Relaxed structures: SnSiGe2

Films of SnSiGe2 with (11-20) faces were cut to different thicknesses. Hydrogen caps every broken bond. Indices refer to the conventional cell of the ordered crystal (R3m). On the cubic axes of the simpler crystal in which Si and Sn aren't told apart, (11-20) is of the type {110}. The in-plane lattice was held at the bulk's, and all atoms relaxed.

The (11-20) surface of SnSiGe2 (R3m), 8.3 Å film, hydrogen-capped, relaxed in PBE (GPAW):
24
Lattice="7.2569 -0.0008 0 -2.4012 6.8211 0 0 0 22.0547" pbc="T T F"
H 1.894 6.089 6.355
H 3.14 3.276 6.54
H -2.084 6.285 6.828
H -0.418 3.073 6.874
Ge 3.773 2.616 7.814
Sn 1.215 6.809 7.782
Si 6.03 3.444 8.092
Ge -1.265 5.892 8.111
Ge 2.537 6.033 9.938
Si 7.232 0.005 10.034
Ge -0.104 2.498 10.038
Sn 2.428 3.401 9.954
Si 6.032 3.415 12.021
Ge -1.304 5.909 12.017
Ge 3.738 2.622 12.117
Sn 1.227 6.811 12.1
Ge -0.065 2.481 13.944
Si 7.23 0.033 13.963
Ge 2.572 6.027 14.241
Sn 2.416 3.399 14.272
H -0.883 2.875 15.227
H -1.619 6.484 15.18
H 1.94 6.687 15.515
H 3.094 2.678 15.7
